Relaxed structures: TiSiN2O

One point defect at a time was put into TiSiN2O: O vacancy; Ti vacancy; Si-on-Ti antisite. The perfect cell has 40 atoms. Its lattice was held, and the atoms relaxed.

A neutral O vacancy in TiSiN2O (Cc), 40-atom cell, relaxed in PBEsol:
39
Lattice="0.0043 5.8062 5.086 0.0043 -5.8062 5.086 9.5427 0 0.0084" pbc="T T T"
N 2.369 -0.742 0.659
O 9.455 0.993 1.115
Si 7.845 0.812 1.342
Ti 1.719 0.889 1.382
N 2.768 -2.269 3.013
N 7.472 0.619 3.016
N 6.862 -2.113 3.2
N 2.16 0.762 3.225
N 6.94 3.647 3.223
O 4.686 -4.093 3.742
O 9.442 -1.203 3.7
O 4.69 1.751 3.66
Ti 6.463 -3.843 3.941
Si 3.089 -3.73 3.896
Ti 1.702 -0.953 3.922
Si 7.858 -0.837 3.882
Ti 6.46 1.962 3.943
Si 3.092 2.073 3.893
N 7.437 -0.58 5.544
N 2.657 -3.497 5.556
N 2.762 2.307 5.573
N 7.274 5.202 5.562
N 6.985 -3.639 5.753
N 2.165 -0.741 5.755
N 6.863 2.168 5.812
O 9.437 1.201 6.229
O 4.68 -1.764 6.253
Si 3.073 -2.056 6.436
Si 7.854 0.854 6.441
Si 3.382 3.748 6.44
Ti 6.463 -1.96 6.481
Ti 1.698 0.969 6.461
Ti 6.307 3.824 6.5
N 2.683 -2.282 8.107
N 7.467 0.596 8.109
N 2.154 0.778 8.294
O 9.447 -1.155 8.95
Si 7.843 -0.847 9.015
Ti 1.717 -0.917 9.06

A neutral Ti vacancy in TiSiN2O (Cc), 40-atom cell, spin-polarized, relaxed in PBEsol:
39
Lattice="0.0043 5.8062 5.086 0.0043 -5.8062 5.086 9.5427 0 0.0084" pbc="T T T"
Si 7.915 0.883 1.316
N 7.472 0.626 2.981
N 2.811 -2.248 3.101
N 2.621 3.428 3.055
N 6.895 -2.136 3.221
O 4.723 -4.144 3.694
O 9.381 -1.208 3.661
O 4.686 1.757 3.718
Si 3.12 -3.807 3.797
Ti 6.488 -3.836 3.925
Si 7.815 -0.82 3.875
Ti 6.476 1.988 3.913
Ti 1.609 -1.035 3.961
N 2.114 0.732 4.01
Si 3.122 2.122 4.037
N 2.843 -3.716 5.519
N 7.395 -0.573 5.533
N 7.504 5.233 5.536
N 6.939 2.18 5.743
N 2.806 2.427 5.7
N 2.175 4.977 5.708
N 6.907 -3.633 5.783
N 1.976 -1.053 5.819
O 9.406 -4.424 6.011
Ti 1.682 0.868 6.199
O 9.451 1.165 6.19
O 4.606 -1.847 6.285
O 4.758 4.253 6.299
Si 7.853 0.859 6.404
Si 3.024 -2.263 6.475
Ti 6.414 -1.936 6.487
Si 3.193 3.868 6.543
Ti 6.51 3.885 6.468
N 7.481 0.625 8.069
N 2.229 0.766 8.075
N 6.935 -2.109 8.3
O 9.479 -1.141 8.758
Ti 1.711 -0.841 8.978
Si 7.901 -0.811 8.955

A neutral Si-on-Ti antisite in TiSiN2O (Cc), 40-atom cell, relaxed in PBEsol:
40
Lattice="0.0043 5.8062 5.086 0.0043 -5.8062 5.086 9.5427 0 0.0084" pbc="T T T"
N 2.142 -0.683 0.729
O 0.087 1.078 1.202
Si 8.005 0.842 1.362
Si 1.722 0.886 1.395
N 2.664 -2.322 3.04
N 7.509 0.636 3.012
N 2.152 0.809 3.087
N 6.927 -2.132 3.225
N 6.913 3.677 3.228
O 9.452 -1.153 3.736
O 4.667 1.744 3.738
O 4.664 -4.047 3.842
Si 3.049 -3.774 3.945
Ti 1.693 -0.891 3.884
Si 7.858 -0.82 3.899
Ti 6.458 1.973 3.943
Si 3.063 2.085 3.856
Ti 6.469 -3.825 3.975
N 2.619 2.349 5.522
N 2.552 -3.613 5.622
N 7.408 -0.581 5.554
N 7.504 5.225 5.57
N 2.214 -0.756 5.698
N 7.108 -3.632 5.76
N 6.952 2.177 5.766
O 4.667 -1.911 6.178
O 9.457 1.118 6.26
O 4.667 4.056 6.269
Si 3.052 -2.12 6.414
Si 7.849 0.849 6.441
Ti 6.462 -1.988 6.475
Ti 1.7 0.924 6.465
Si 3.061 3.77 6.451
Ti 6.462 3.87 6.486
N 2.702 -2.254 8.094
N 7.445 0.622 8.107
N 2.183 0.727 8.286
O 9.456 -1.154 8.771
Si 7.864 -0.825 8.981
Ti 1.69 -0.938 9.054
